Relaxed structures: SrPbTi2O6

Hydrostatic pressure was applied to SrPbTi2O6. The atoms and the lattice relaxed at each pressure.

SrPbTi2O6 (P4mm), at 2.5 GPa, relaxed in PBE (GPAW):
{"group": "P4mm", "cell": {"a": 5.541, "c": 4.046}, "sites": [["O", "2c", 0, 0.5, 0.9834], ["O", "4d", 0.2529, 0.2529, 0.4878], ["Pb", "1a", 0, 0, 0.8947], ["Sr", "1b", 0.5, 0.5, 0.9386], ["Ti", "2c", 0, 0.5, 0.4341]]}

SrPbTi2O6 (P4mm), at 5 GPa, relaxed in PBE (GPAW):
{"group": "P4mm", "cell": {"a": 5.527, "c": 3.982}, "sites": [["O", "2c", 0, 0.5, 0.9771], ["O", "4d", 0.253, 0.253, 0.4829], ["Pb", "1a", 0, 0, 0.9089], ["Sr", "1b", 0.5, 0.5, 0.946], ["Ti", "2c", 0, 0.5, 0.4394]]}

SrPbTi2O6 (P4mm), at 7.5 GPa, relaxed in PBE (GPAW):
{"group": "P4mm", "cell": {"a": 5.509, "c": 3.941}, "sites": [["O", "2c", 0, 0.5, 0.9727], ["O", "4d", 0.2531, 0.2531, 0.4788], ["Pb", "1a", 0, 0, 0.9208], ["Sr", "1b", 0.5, 0.5, 0.9506], ["Ti", "2c", 0, 0.5, 0.4437]]}
